Relaxed structures: Eu2H3Br

In Eu2H3Br, every Eu atom was replaced by Yb or Pb. Each began in the structure of Eu2H3Br, and the atoms and the lattice relaxed within its symmetry.

Eu2H3Br (P-3m1), spin-polarized, relaxed in PBEsol (VASP):
{"group": "P-3m1", "cell": {"a": 3.965, "c": 6.881}, "sites": [["Br", "1b", 0, 0, 0.5], ["Eu", "2d", "1/3", "2/3", 0.1923], ["H", "1a", 0, 0, 0], ["H", "2d", "1/3", "2/3", 0.8533]]}

Eu2H3Br (P-3m1), spin-polarized, relaxed in r2SCAN (VASP):
{"group": "P-3m1", "cell": {"a": 4.048, "c": 7.056}, "sites": [["Br", "1b", 0, 0, 0.5], ["Eu", "2d", "1/3", "2/3", 0.1901], ["H", "1a", 0, 0, 0], ["H", "2d", "1/3", "2/3", 0.852]]}

Yb2H3Br (P-3m1), unstable to distortion according to a learned potential, relaxed in r2SCAN (VASP):
{"group": "P-3m1", "cell": {"a": 3.809, "c": 6.644}, "sites": [["Br", "1b", 0, 0, 0.5], ["H", "1a", 0, 0, 0], ["H", "2d", "1/3", "2/3", 0.8512], ["Yb", "2d", "1/3", "2/3", 0.1858]]}

Yb2H3Br (P-3m1), held on the lattice of Eu2H3Br, relaxed in PBEsol (VASP):
{"group": "P-3m1", "cell": {"a": 3.964, "c": 6.882}, "sites": [["Br", "1b", 0, 0, 0.5], ["H", "1a", 0, 0, 0], ["H", "2d", "1/3", "2/3", 0.8561], ["Yb", "2d", "1/3", "2/3", 0.1838]]}

Yb2H3Br (P-3m1), held on the lattice of Eu2H3Br, relaxed in r2SCAN (VASP):
{"group": "P-3m1", "cell": {"a": 4.047, "c": 7.058}, "sites": [["Br", "1b", 0, 0, 0.5], ["H", "1a", 0, 0, 0], ["H", "2d", "1/3", "2/3", 0.8575], ["Yb", "2d", "1/3", "2/3", 0.1804]]}
